Relaxed structures: BaMg6Al2

In BaMg6Al2, every Ba atom was replaced by Sr or La. Each began in the structure of BaMg6Al2, and the atoms and the lattice relaxed within its symmetry.

BaMg6Al2 (P4/mmm), relaxed in AM05 (VASP):
{"group": "P4/mmm", "cell": {"a": 4.745, "c": 9.899}, "sites": [["Al", "2h", 0.5, 0.5, 0.134], ["Ba", "1a", 0, 0, 0], ["Mg", "1b", 0, 0, 0.5], ["Mg", "1d", 0.5, 0.5, 0.5], ["Mg", "4i", 0, 0.5, 0.2911]]}

BaMg6Al2 (P4/mmm), relaxed in SCAN (VASP):
{"group": "P4/mmm", "cell": {"a": 4.762, "c": 9.956}, "sites": [["Al", "2h", 0.5, 0.5, 0.1353], ["Ba", "1a", 0, 0, 0], ["Mg", "1b", 0, 0, 0.5], ["Mg", "1d", 0.5, 0.5, 0.5], ["Mg", "4i", 0, 0.5, 0.2909]]}

BaMg6Al2 (P4/mmm), relaxed in OFR2 (VASP):
{"group": "P4/mmm", "cell": {"a": 4.732, "c": 9.856}, "sites": [["Al", "2h", 0.5, 0.5, 0.1359], ["Ba", "1a", 0, 0, 0], ["Mg", "1b", 0, 0, 0.5], ["Mg", "1d", 0.5, 0.5, 0.5], ["Mg", "4i", 0, 0.5, 0.2939]]}

BaMg6Al2 (P4/mmm), relaxed in vdW-DF-cx (SIESTA):
{"group": "P4/mmm", "cell": {"a": 4.74, "c": 10.106}, "sites": [["Al", "2h", 0.5, 0.5, 0.1318], ["Ba", "1a", 0, 0, 0], ["Mg", "1b", 0, 0, 0.5], ["Mg", "1d", 0.5, 0.5, 0.5], ["Mg", "4i", 0, 0.5, 0.2905]]}

SrMg6Al2 (P4/mmm), relaxed in AM05 (VASP):
{"group": "P4/mmm", "cell": {"a": 4.586, "c": 10.295}, "sites": [["Al", "2h", 0.5, 0.5, 0.1253], ["Mg", "1b", 0, 0, 0.5], ["Mg", "1d", 0.5, 0.5, 0.5], ["Mg", "4i", 0, 0.5, 0.2867], ["Sr", "1a", 0, 0, 0]]}

SrMg6Al2 (P4/mmm), relaxed in OFR2 (VASP):
{"group": "P4/mmm", "cell": {"a": 4.571, "c": 10.229}, "sites": [["Al", "2h", 0.5, 0.5, 0.1268], ["Mg", "1b", 0, 0, 0.5], ["Mg", "1d", 0.5, 0.5, 0.5], ["Mg", "4i", 0, 0.5, 0.288], ["Sr", "1a", 0, 0, 0]]}

LaMg6Al2 (P4/mmm), relaxed in AM05 (VASP):
{"group": "P4/mmm", "cell": {"a": 4.525, "c": 10.152}, "sites": [["Al", "2h", 0.5, 0.5, 0.1237], ["La", "1a", 0, 0, 0], ["Mg", "1b", 0, 0, 0.5], ["Mg", "1d", 0.5, 0.5, 0.5], ["Mg", "4i", 0, 0.5, 0.2845]]}

LaMg6Al2 (P4/mmm), relaxed in SCAN (VASP):
{"group": "P4/mmm", "cell": {"a": 4.544, "c": 10.171}, "sites": [["Al", "2h", 0.5, 0.5, 0.1244], ["La", "1a", 0, 0, 0], ["Mg", "1b", 0, 0, 0.5], ["Mg", "1d", 0.5, 0.5, 0.5], ["Mg", "4i", 0, 0.5, 0.2842]]}

LaMg6Al2 (P4/mmm), relaxed in OFR2 (VASP):
{"group": "P4/mmm", "cell": {"a": 4.513, "c": 10.095}, "sites": [["Al", "2h", 0.5, 0.5, 0.1246], ["La", "1a", 0, 0, 0], ["Mg", "1b", 0, 0, 0.5], ["Mg", "1d", 0.5, 0.5, 0.5], ["Mg", "4i", 0, 0.5, 0.2861]]}

LaMg6Al2 (P4/mmm), relaxed in vdW-DF-cx (SIESTA):
{"group": "P4/mmm", "cell": {"a": 4.527, "c": 10.323}, "sites": [["Al", "2h", 0.5, 0.5, 0.1225], ["La", "1a", 0, 0, 0], ["Mg", "1b", 0, 0, 0.5], ["Mg", "1d", 0.5, 0.5, 0.5], ["Mg", "4i", 0, 0.5, 0.2845]]}
